Relaxed structures: TaAu5

Films of TaAu5 with (010) faces were cut to different thicknesses. Each has the bulk's composition, and bare surfaces. Indices refer to the conventional cell of the ordered crystal (Amm2). On the hexagonal axes of the simpler crystal in which Ta and Au aren't told apart, (010) is of the type {11-20}. The in-plane lattice was held at the bulk's, and all atoms relaxed.

The (010) surface of TaAu5 (Amm2), 4.2 Å film, relaxed in PBEsol:
18
Lattice="15.1496 0 0 0 4.7817 0 0 0 15.8159" pbc="T T F"
Au 2.472 0 6.519
Au 12.874 0 6.515
Au 3.952 2.391 6.525
Au 9.02 2.391 6.545
Au 14.289 2.391 6.503
Ta 7.667 0 6.701
Ta 0.032 0 7.908
Au 5.072 0 7.908
Au 10.18 0 7.908
Au 1.5 2.391 7.908
Au 6.439 2.391 7.908
Au 11.682 2.391 7.908
Ta 7.667 0 9.115
Au 2.472 0 9.297
Au 12.874 0 9.301
Au 3.952 2.391 9.291
Au 9.02 2.391 9.271
Au 14.289 2.391 9.313

The (010) surface of TaAu5 (Amm2), 4.2 Å film, relaxed in r2SCAN:
18
Lattice="15.3215 0 0 0 4.8263 0 0 0 15.8159" pbc="T T F"
Au 2.488 0 6.499
Au 13.071 0 6.492
Au 3.976 2.413 6.507
Au 9.102 2.413 6.529
Au 14.467 2.413 6.484
Ta 7.756 0 6.711
Ta 0.041 0 7.908
Au 5.142 0 7.908
Au 10.288 0 7.908
Au 1.508 2.413 7.908
Au 6.488 2.413 7.908
Au 11.798 2.413 7.908
Ta 7.756 0 9.104
Au 2.488 0 9.317
Au 13.071 0 9.324
Au 3.976 2.413 9.309
Au 9.102 2.413 9.287
Au 14.467 2.413 9.332

The (010) surface of TaAu5 (Amm2), 5.6 Å film, relaxed in PBEsol (doubtful: the cells may differ in a second way, such as a distortion that only some of them made, so their differences needn't come from the stated change):
24
Lattice="15.1496 0 0 0 4.7817 0 0 0 17.2239" pbc="T T F"
Ta 7.735 0 5.715
Au 6.418 2.391 6.022
Au 9.054 2.391 6.017
Au 5.291 0 6.792
Au 10.18 0 6.79
Au 3.916 2.391 7.059
Au 11.555 2.391 7.055
Au 2.614 0 7.526
Au 12.857 0 7.524
Au 1.479 2.391 8.191
Au 13.991 2.391 8.188
Ta 7.735 0 8.34
Ta 0.16 0 8.884
Au 6.416 2.391 9.036
Au 9.054 2.391 9.033
Au 5.282 0 9.7
Au 10.189 0 9.698
Au 3.981 2.391 10.169
Au 11.491 2.391 10.165
Au 2.605 0 10.433
Au 12.866 0 10.432
Au 1.479 2.391 11.207
Au 13.993 2.391 11.202
Ta 0.16 0 11.509

The (010) surface of TaAu5 (Amm2), 5.6 Å film, relaxed in r2SCAN (doubtful: the cells may differ in a second way, such as a distortion that only some of them made, so their differences needn't come from the stated change):
24
Lattice="15.3215 0 0 0 4.8263 0 0 0 17.2239" pbc="T T F"
Ta 7.824 0 5.849
Au 6.498 2.413 6.085
Au 9.147 2.413 6.093
Au 5.356 0 6.867
Au 10.291 0 6.872
Au 3.947 2.413 6.983
Au 11.699 2.413 6.991
Au 2.607 0 7.383
Au 13.038 0 7.39
Au 1.479 2.413 8.037
Au 14.168 2.413 8.041
Ta 7.824 0 8.473
Ta 0.163 0 8.751
Au 6.508 2.413 9.183
Au 9.14 2.413 9.187
Au 5.377 0 9.834
Au 10.268 0 9.841
Au 4.038 2.413 10.233
Au 11.608 2.413 10.241
Au 2.63 0 10.352
Au 13.016 0 10.356
Au 1.486 2.413 11.13
Au 14.159 2.413 11.139
Ta 0.163 0 11.375

The (010) surface of TaAu5 (Amm2), 7.0 Å film, relaxed in PBEsol:
30
Lattice="15.1496 0 0 0 4.7817 0 0 0 18.6319" pbc="T T F"
Au 12.816 0 6.505
Au 4.033 2.391 6.547
Au 8.944 2.391 6.475
Au 2.559 0 6.555
Au 14.233 2.391 6.554
Ta 7.712 0 6.819
Au 11.546 2.391 6.989
Au 5.116 0 7.679
Au 1.533 2.391 7.701
Au 10.203 0 7.821
Ta 0.003 0 7.914
Au 6.535 2.391 7.853
Au 2.391 0 9.316
Ta 7.606 0 9.316
Au 12.695 0 9.316
Au 4.033 2.391 9.316
Au 9.233 2.391 9.316
Au 14.271 2.391 9.316
Ta 0.003 0 10.718
Au 10.203 0 10.81
Au 6.535 2.391 10.779
Au 1.533 2.391 10.931
Au 5.116 0 10.953
Au 11.546 2.391 11.643
Ta 7.712 0 11.813
Au 2.559 0 12.077
Au 12.816 0 12.127
Au 4.033 2.391 12.085
Au 14.233 2.391 12.078
Au 8.944 2.391 12.157

The (010) surface of TaAu5 (Amm2), 7.0 Å film, relaxed in r2SCAN:
30
Lattice="15.3215 0 0 0 4.8263 0 0 0 18.6319" pbc="T T F"
Au 9.016 2.413 6.369
Au 2.598 0 6.53
Au 12.963 0 6.481
Au 4.087 2.413 6.533
Au 14.335 2.413 6.545
Au 11.629 2.413 6.727
Ta 7.846 0 6.83
Au 5.227 0 7.513
Au 1.528 2.413 7.555
Au 10.342 0 7.79
Ta 0.01 0 7.922
Au 6.615 2.413 7.854
Au 2.397 0 9.316
Ta 7.686 0 9.316
Au 12.866 0 9.316
Au 4.04 2.413 9.316
Au 9.296 2.413 9.316
Au 14.529 2.413 9.316
Ta 0.01 0 10.71
Au 10.342 0 10.842
Au 6.615 2.413 10.778
Au 5.227 0 11.119
Au 1.528 2.413 11.077
Ta 7.846 0 11.802
Au 11.629 2.413 11.905
Au 2.598 0 12.102
Au 4.087 2.413 12.099
Au 14.335 2.413 12.087
Au 12.963 0 12.151
Au 9.016 2.413 12.263

The (010) surface of TaAu5 (Amm2), 8.4 Å film, relaxed in PBEsol (doubtful: the cells may differ in a second way, such as a distortion that only some of them made, so their differences needn't come from the stated change):
36
Lattice="15.1496 0 0 0 4.7817 0 0 0 20.0399" pbc="T T F"
Ta 7.724 0 5.518
Au 9.088 2.391 5.759
Au 6.429 2.391 5.977
Au 5.201 0 6.531
Au 10.227 0 6.548
Au 11.575 2.391 7.015
Au 3.92 2.391 7.131
Au 12.799 0 7.727
Au 2.649 0 7.756
Ta 7.714 0 8.071
Au 14.01 2.391 8.267
Au 1.499 2.391 8.454
Au 9.092 2.391 8.629
Au 6.458 2.391 8.876
Ta 0.123 0 9.251
Au 5.232 0 9.445
Au 10.175 0 9.459
Au 11.534 2.391 9.961
Au 3.959 2.391 10.079
Au 2.601 0 10.581
Au 12.807 0 10.595
Ta 7.698 0 10.789
Au 14.032 2.391 11.164
Au 1.517 2.391 11.411
Au 9.074 2.391 11.586
Au 6.435 2.391 11.772
Ta 0.139 0 11.969
Au 5.224 0 12.313
Au 10.224 0 12.283
Au 11.495 2.391 12.909
Au 4 2.391 13.025
Au 2.653 0 13.492
Au 12.776 0 13.508
Au 14.004 2.391 14.063
Au 1.513 2.391 14.281
Ta 0.149 0 14.522

The (010) surface of TaAu5 (Amm2), 8.4 Å film, relaxed in r2SCAN (doubtful: the cells may differ in a second way, such as a distortion that only some of them made, so their differences needn't come from the stated change):
36
Lattice="15.3215 0 0 0 4.8263 0 0 0 20.0399" pbc="T T F"
Au 9.226 2.413 5.615
Ta 7.853 0 5.849
Au 6.653 2.413 6.517
Au 11.736 2.413 6.719
Au 5.295 0 6.765
Au 10.273 0 6.898
Au 3.947 2.413 7.041
Au 13.097 0 7.122
Au 2.551 0 7.404
Au 14.28 2.413 7.606
Au 1.512 2.413 8.309
Ta 7.688 0 8.434
Au 9.207 2.413 8.524
Ta 0.03 0 8.798
Au 6.67 2.413 9.539
Au 10.101 0 9.812
Au 5.278 0 9.865
Au 11.587 2.413 9.961
Au 3.926 2.413 10.079
Au 2.44 0 10.228
Au 12.938 0 10.174
Au 14.331 2.413 10.501
Ta 7.691 0 11.241
Au 1.547 2.413 11.516
Ta 0.027 0 11.606
Au 9.173 2.413 11.731
Au 6.62 2.413 12.434
Au 10.212 0 12.636
Au 5.436 0 12.918
Au 11.608 2.413 12.998
Au 2.613 0 13.142
Au 12.956 0 13.275
Au 4.076 2.413 13.32
Au 14.314 2.413 13.522
Ta 0.192 0 14.191
Au 1.565 2.413 14.425
